Relaxed structures: Cu2NiSnO4

One point defect at a time was put into Cu2NiSnO4: Ni vacancy; O interstitial. The perfect cell has 32 atoms. Its lattice was held, and the atoms relaxed.

A neutral Ni vacancy in Cu2NiSnO4 (P2/m), 32-atom cell, spin-polarized, relaxed in r2SCAN:
{"group": "C2/m", "cell": {"a": 10.662, "b": 12.627, "c": 6.73, "beta": 121.21}, "sites": [["Cu", "2a", 0, 0, 0], ["Cu", "2b", 0, 0.5, 0], ["Cu", "4g", 0, 0.2477, 0], ["Cu", "8j", 0.2465, 0.1368, 0.9918], ["Ni", "2c", 0, 0, 0.5], ["Ni", "4h", 0, 0.2451, 0.5], ["O", "4i", 0.1101, 0, 0.3153], ["O", "4i", 0.1157, 0.5, 0.3118], ["O", "8j", 0.1055, 0.2481, 0.3166], ["O", "8j", 0.1422, 0.1248, 0.6732], ["O", "8j", 0.1513, 0.3541, 0.6954], ["Sn", "8j", 0.2421, 0.3758, 0.5014]]}

A neutral Ni vacancy in Cu2NiSnO4 (P2/m), 32-atom cell, spin-polarized, relaxed in PBEsol:
{"group": "C2/m", "cell": {"a": 10.617, "b": 12.625, "c": 6.708, "beta": 121.31}, "sites": [["Cu", "2a", 0, 0, 0], ["Cu", "2b", 0, 0.5, 0], ["Cu", "4g", 0, 0.2465, 0], ["Cu", "8j", 0.2481, 0.1435, 0.9932], ["Ni", "2c", 0, 0, 0.5], ["Ni", "4h", 0, 0.2429, 0.5], ["O", "4i", 0.1089, 0, 0.3165], ["O", "4i", 0.1142, 0.5, 0.3118], ["O", "8j", 0.1039, 0.247, 0.316], ["O", "8j", 0.1387, 0.1277, 0.6725], ["O", "8j", 0.1446, 0.351, 0.6904], ["Sn", "8j", 0.241, 0.3755, 0.5012]]}

A neutral Ni vacancy in Cu2NiSnO4 (P2/m), 32-atom cell, spin-polarized, relaxed in r2SCAN+rVV10:
{"group": "C2/m", "cell": {"a": 10.605, "b": 12.568, "c": 6.721, "beta": 121.16}, "sites": [["Cu", "2a", 0, 0, 0], ["Cu", "2b", 0, 0.5, 0], ["Cu", "4g", 0, 0.2474, 0], ["Cu", "8j", 0.2475, 0.1363, 0.9921], ["Ni", "2c", 0, 0, 0.5], ["Ni", "4h", 0, 0.2446, 0.5], ["O", "4i", 0.11, 0, 0.3152], ["O", "4i", 0.1135, 0.5, 0.3119], ["O", "8j", 0.1052, 0.2476, 0.3164], ["O", "8j", 0.1425, 0.1246, 0.6735], ["O", "8j", 0.1499, 0.3542, 0.6953], ["Sn", "8j", 0.2413, 0.3759, 0.5013]]}

A neutral O interstitial in Cu2NiSnO4 (P2/m), 32-atom cell, spin-polarized, relaxed in r2SCAN:
33
Lattice="3.5089 0 5.7425 -5.3312 6.3135 0.0203 -5.3312 -6.3135 0.0203" pbc="T T T"
Cu -2.598 -1.66 0.041
Cu -5.35 -3.157 0.129
Cu -7.863 -1.523 0.129
Cu -5.407 -0.076 0.147
Cu -0.075 0.076 0.127
Cu -2.532 1.523 0.109
Cu -7.929 1.66 0.061
Cu -5.466 3.157 0.062
O -3.549 3.157 0.365
O -2.711 -1.586 1.888
O -2.585 1.42 1.946
O -8.043 1.586 1.909
O -5.357 -3.157 1.97
O -7.917 -1.42 1.966
O -5.346 0.004 1.978
O -0.015 -0.004 1.958
O -5.533 3.157 1.953
Sn -3.586 3.157 2.646
Sn -3.576 -3.157 2.948
Ni -6.242 -1.568 3.048
Ni -0.931 -1.585 2.991
Sn -3.573 -0.008 3
Sn 1.758 0.008 2.98
Ni -6.262 1.585 3.012
Ni -0.911 1.568 3.028
O 0.903 -1.63 3.94
O -1.922 3.157 3.917
O -1.856 -3.157 4.035
O -4.43 -1.569 4.022
O -4.429 1.63 3.96
O 0.901 1.569 4.002
O -7.152 0.042 4.082
O -1.821 -0.042 4.062

A neutral O interstitial in Cu2NiSnO4 (P2/m), 32-atom cell, spin-polarized, relaxed in PBEsol:
33
Lattice="3.5007 0 5.7221 -5.3087 6.3125 0.0141 -5.3087 -6.3125 0.0141" pbc="T T T"
Cu -2.561 -1.666 0.032
Cu -7.87 1.666 0.046
Cu -5.347 -3.156 0.124
Cu -7.816 -1.529 0.117
Cu -5.392 -0.077 0.142
Cu -0.083 0.077 0.128
Cu -2.507 1.529 0.103
Cu -5.474 3.156 0.059
O -3.564 3.156 0.394
O -2.676 -1.584 1.87
O -2.529 1.414 1.936
O -7.985 1.584 1.884
O -5.557 3.156 1.949
O -5.36 -3.156 1.956
O -7.838 -1.414 1.95
O -5.345 0.008 1.967
O -0.036 -0.008 1.953
Sn -3.57 3.156 2.608
Sn -3.556 -3.156 2.923
Ni -6.211 -1.567 3.033
Ni -0.926 -1.585 2.974
Sn -3.552 -0.006 2.984
Sn 1.757 0.006 2.97
Ni -6.235 1.585 2.989
Ni -0.902 1.567 3.019
O 0.883 -1.635 3.92
O -4.425 1.635 3.934
O -1.89 3.156 3.898
O -1.824 -3.156 4.02
O -4.429 -1.571 3.998
O -1.78 -0.047 4.043
O 0.879 1.571 3.984
O -7.089 0.047 4.058

A neutral O interstitial in Cu2NiSnO4 (P2/m), 32-atom cell, spin-polarized, relaxed in r2SCAN+rVV10:
33
Lattice="3.495 0 5.7408 -5.3023 6.2838 0.0156 -5.3023 -6.2838 0.0156" pbc="T T T"
Cu -2.583 -1.652 0.038
Cu -5.321 -3.142 0.125
Cu -7.812 -1.51 0.121
Cu -5.376 -0.074 0.144
Cu -0.074 0.074 0.128
Cu -2.51 1.51 0.106
Cu -7.885 1.652 0.054
Cu -5.447 3.142 0.055
O -3.531 3.142 0.357
O -2.692 -1.576 1.882
O -2.564 1.413 1.939
O -7.995 1.576 1.898
O -5.509 3.142 1.941
O -5.331 -3.142 1.962
O -7.866 -1.413 1.954
O -5.318 0.006 1.971
O -0.016 -0.006 1.955
Sn -3.566 3.142 2.632
Sn -3.554 -3.142 2.941
Ni -6.205 -1.562 3.044
Ni -0.925 -1.577 2.989
Sn -3.551 -0.006 2.996
Sn 1.751 0.006 2.98
Ni -6.227 1.577 3.005
Ni -0.903 1.562 3.029
O 0.898 -1.627 3.938
O -1.911 3.142 3.913
O -1.839 -3.142 4.033
O -4.404 -1.562 4.018
O -4.405 1.627 3.954
O 0.898 1.562 4.003
O -7.106 0.039 4.077
O -1.803 -0.039 4.061
